Relaxed structures: VPt3Se5Te3

In VPt3Se5Te3, one Pt atom in 9 (site 3 of 3) was replaced by In or Bi. All runs used one cell of 36 atoms, in which the atoms and the lattice relaxed.

In substituting for Pt (site 3 of 3) in VPt3Se5Te3 (P3m1), 1 in 9, spin-polarized, relaxed in r2SCAN+D3(BJ):
{"group": "P31m", "cell": {"a": 6.619, "c": 21.666}, "sites": [["In", "1a", 0, 0, 0.2246], ["Pt", "1a", 0, 0, 0.7678], ["Pt", "1a", 0, 0, 0.9956], ["Pt", "2b", "1/3", "2/3", 0.2293], ["Pt", "2b", "1/3", "2/3", 0.7679], ["Pt", "2b", "1/3", "2/3", 0.9968], ["Se", "3c", 0, 0.3323, 0.4428], ["Se", "3c", 0, 0.3344, 0.9391], ["Se", "3c", 0, 0.3567, 0.1658], ["Se", "3c", 0, 0.6667, 0.8276], ["Se", "3c", 0, 0.6688, 0.054], ["Te", "3c", 0, 0.3336, 0.7021], ["Te", "3c", 0, 0.6399, 0.3021], ["Te", "3c", 0, 0.668, 0.576], ["V", "1a", 0, 0, 0.4969], ["V", "2b", "1/3", "2/3", 0.499]]}

In substituting for Pt (site 3 of 3) in VPt3Se5Te3 (P3m1), 1 in 9, spin-polarized, relaxed in rVV10:
{"group": "P31m", "cell": {"a": 6.748, "c": 22.011}, "sites": [["In", "1a", 0, 0, 0.2252], ["Pt", "1a", 0, 0, 0.7685], ["Pt", "1a", 0, 0, 0.9966], ["Pt", "2b", "1/3", "2/3", 0.2308], ["Pt", "2b", "1/3", "2/3", 0.7686], ["Pt", "2b", "1/3", "2/3", 0.9976], ["Se", "3c", 0, 0.3318, 0.4403], ["Se", "3c", 0, 0.3343, 0.9392], ["Se", "3c", 0, 0.3583, 0.1663], ["Se", "3c", 0, 0.6666, 0.8291], ["Se", "3c", 0, 0.6686, 0.0556], ["Te", "3c", 0, 0.3335, 0.7023], ["Te", "3c", 0, 0.6413, 0.3037], ["Te", "3c", 0, 0.6679, 0.5727], ["V", "1a", 0, 0, 0.4945], ["V", "2b", "1/3", "2/3", 0.4969]]}

Bi substituting for Pt (site 3 of 3) in VPt3Se5Te3 (P3m1), 1 in 9, spin-polarized, relaxed in r2SCAN+D3(BJ):
{"group": "P31m", "cell": {"a": 6.63, "c": 21.804}, "sites": [["Bi", "1a", 0, 0, 0.2268], ["Pt", "1a", 0, 0, 0.7668], ["Pt", "1a", 0, 0, 0.9922], ["Pt", "2b", "1/3", "2/3", 0.2329], ["Pt", "2b", "1/3", "2/3", 0.7669], ["Pt", "2b", "1/3", "2/3", 0.9937], ["Se", "3c", 0, 0.3318, 0.4446], ["Se", "3c", 0, 0.3347, 0.9364], ["Se", "3c", 0, 0.3714, 0.166], ["Se", "3c", 0, 0.6668, 0.826], ["Se", "3c", 0, 0.6698, 0.0505], ["Te", "3c", 0, 0.3335, 0.7017], ["Te", "3c", 0, 0.6344, 0.307], ["Te", "3c", 0, 0.6676, 0.577], ["V", "1a", 0, 0, 0.4988], ["V", "2b", "1/3", "2/3", 0.5004]]}

Bi substituting for Pt (site 3 of 3) in VPt3Se5Te3 (P3m1), 1 in 9, spin-polarized, relaxed in rVV10:
{"group": "P31m", "cell": {"a": 6.764, "c": 22.119}, "sites": [["Bi", "1a", 0, 0, 0.2259], ["Pt", "1a", 0, 0, 0.7681], ["Pt", "1a", 0, 0, 0.9939], ["Pt", "2b", "1/3", "2/3", 0.2322], ["Pt", "2b", "1/3", "2/3", 0.7682], ["Pt", "2b", "1/3", "2/3", 0.9953], ["Se", "3c", 0, 0.3315, 0.4427], ["Se", "3c", 0, 0.3344, 0.9374], ["Se", "3c", 0, 0.3733, 0.1645], ["Se", "3c", 0, 0.6666, 0.8281], ["Se", "3c", 0, 0.6695, 0.0528], ["Te", "3c", 0, 0.3334, 0.7025], ["Te", "3c", 0, 0.6352, 0.307], ["Te", "3c", 0, 0.6677, 0.5741], ["V", "1a", 0, 0, 0.4964], ["V", "2b", "1/3", "2/3", 0.4986]]}
